Relaxed structures: BiRuFe2O6

Shear strain was applied to BiRuFe2O6 between [0001] and [1-100]. The strain is the decrease of the right angle between them, in hundredths of a radian. Indices refer to the conventional cell of the ordered crystal (R3). Only the atoms relaxed in the strained cells.

BiRuFe2O6 (R3), +1.8% shear strain between [0001] and [1-100], spin-polarized, relaxed in PBE (VASP):
10
Lattice="-4.8026 -1.5866 2.6735 -4.7609 3.0439 0 -4.8026 -1.5866 -2.6735" pbc="T T T"
Bi -9.552 1.452 -2.661
O -8.735 -0.345 -1.503
O -6.528 -1.653 -0.941
O -6.491 1.57 -0.889
Fe -10.491 -0.093 0.011
Ru -7.453 -0.061 0.017
Fe -3.071 -0.079 -0.015
O -8.811 1.33 0.503
O -8.793 -1.233 0.976
O -6.497 -0.034 1.829

BiRuFe2O6 (R3), +3.6% shear strain between [0001] and [1-100], spin-polarized, relaxed in PBE (VASP):
10
Lattice="-4.8165 -1.6297 2.6735 -4.7331 3.0008 0 -4.8165 -1.6297 -2.6735" pbc="T T T"
Bi -9.541 1.372 -2.652
O -8.733 -0.423 -1.499
O -6.544 -1.711 -0.962
O -6.464 1.51 -0.884
Fe -10.487 -0.189 0.011
Ru -7.454 -0.117 0.019
Fe -3.075 -0.148 0.002
O -8.835 1.25 0.499
O -8.779 -1.315 0.979
O -6.496 -0.062 1.814

BiRuFe2O6 (R3), +5.4% shear strain between [0001] and [1-100], spin-polarized, relaxed in PBE (VASP):
10
Lattice="-4.8304 -1.6728 2.6735 -4.7053 2.9577 0 -4.8304 -1.6728 -2.6735" pbc="T T T"
Bi -4.825 -1.667 -2.65
O -8.743 -0.503 -1.492
O -6.557 -1.768 -0.974
O -6.437 1.446 -0.88
Fe -10.482 -0.287 0.009
Ru -7.453 -0.18 0.019
Fe -3.084 -0.201 0.011
O -8.841 1.177 0.5
O -8.765 -1.398 0.975
O -6.5 -0.097 1.808
